Relaxed structures: Mo4Te3S5

Biaxial strain was applied to Mo4Te3S5 in the (100) plane. Positive strain is tensile. Indices refer to the conventional cell of the ordered crystal (Cm). The atoms and the rest of the lattice relaxed, so that the only stress is the imposed one.

Mo4Te3S5 (Cm), relaxed in PBE+D3(BJ) (VASP):
{"group": "Cm", "cell": {"a": 26.328, "b": 3.274, "c": 5.611, "beta": 99.51}, "sites": [["Mo", "2a", 0.121, 0.5, 0.27], ["Mo", "2a", 0.1212, 0, 0.7603], ["Mo", "2a", 0.3758, 0.5, 0.2338], ["Mo", "2a", 0.3763, 0, 0.7316], ["S", "2a", 0.0616, 0, 0.3856], ["S", "2a", 0.0639, 0.5, 0.8864], ["S", "2a", 0.1795, 0, 0.4763], ["S", "2a", 0.3194, 0, 0.0211], ["S", "2a", 0.4335, 0.5, 0.6098], ["Te", "2a", 0.1963, 0.5, 0.99], ["Te", "2a", 0.3004, 0.5, 0.51], ["Te", "2a", 0.4511, 0, 0.125]]}

Mo4Te3S5 (Cm), -0.5% biaxial strain in the (100) plane, relaxed in PBE+D3(BJ) (VASP):
{"group": "Cm", "cell": {"a": 26.382, "b": 3.258, "c": 5.582, "beta": 99.46}, "sites": [["Mo", "2a", 0.1209, 0.5, 0.2697], ["Mo", "2a", 0.1211, 0, 0.7606], ["Mo", "2a", 0.3757, 0.5, 0.2339], ["Mo", "2a", 0.3763, 0, 0.7316], ["S", "2a", 0.0615, 0, 0.3855], ["S", "2a", 0.0637, 0.5, 0.8861], ["S", "2a", 0.1795, 0, 0.4764], ["S", "2a", 0.3193, 0, 0.0209], ["S", "2a", 0.4336, 0.5, 0.6101], ["Te", "2a", 0.1964, 0.5, 0.9902], ["Te", "2a", 0.3003, 0.5, 0.5098], ["Te", "2a", 0.4511, 0, 0.1252]]}

Mo4Te3S5 (Cm), -1% biaxial strain in the (100) plane, relaxed in PBE+D3(BJ) (VASP):
12
Lattice="0 -3.2415 0.0001 5.5544 0 -0.0024 -2.1594 1.6213 13.0401" pbc="T T T"
S 1.875 0 1.602
S 4.645 -1.62 1.656
Mo 0.974 -1.62 3.154
Mo 3.703 0 3.158
S 1.872 0 4.682
Te 4.652 -1.621 5.124
Te 1.533 -1.621 7.83
S -1.264 0 8.325
Mo -0.324 -1.62 9.8
Mo 2.438 0 9.814
S 1.517 -1.62 11.312
Te -1.252 0 11.769

Mo4Te3S5 (Cm), -1.5% biaxial strain in the (100) plane, relaxed in PBE+D3(BJ) (VASP):
{"group": "Cm", "cell": {"a": 26.488, "b": 3.225, "c": 5.526, "beta": 99.36}, "sites": [["Mo", "2a", 0.121, 0.5, 0.269], ["Mo", "2a", 0.1211, 0, 0.7613], ["Mo", "2a", 0.3758, 0.5, 0.2339], ["Mo", "2a", 0.3764, 0, 0.7316], ["S", "2a", 0.0614, 0, 0.3855], ["S", "2a", 0.0634, 0.5, 0.8856], ["S", "2a", 0.1796, 0, 0.4768], ["S", "2a", 0.3191, 0, 0.0205], ["S", "2a", 0.434, 0.5, 0.6104], ["Te", "2a", 0.1967, 0.5, 0.9906], ["Te", "2a", 0.3002, 0.5, 0.5094], ["Te", "2a", 0.4514, 0, 0.1254]]}

Mo4Te3S5 (Cm), -1.5% biaxial strain in the (100) plane, other dimensions held, relaxed in PBE+D3(BJ) (VASP):
{"group": "Cm", "cell": {"a": 26.317, "b": 3.225, "c": 5.526, "beta": 99.37}, "sites": [["Mo", "2a", 0.1208, 0.5, 0.2689], ["Mo", "2a", 0.1211, 0, 0.7613], ["Mo", "2a", 0.3758, 0.5, 0.2341], ["Mo", "2a", 0.3765, 0, 0.7315], ["S", "2a", 0.061, 0, 0.3856], ["S", "2a", 0.063, 0.5, 0.8853], ["S", "2a", 0.1798, 0, 0.4766], ["S", "2a", 0.3189, 0, 0.0205], ["S", "2a", 0.4344, 0.5, 0.6105], ["Te", "2a", 0.1971, 0.5, 0.9907], ["Te", "2a", 0.2998, 0.5, 0.5095], ["Te", "2a", 0.4518, 0, 0.1255]]}
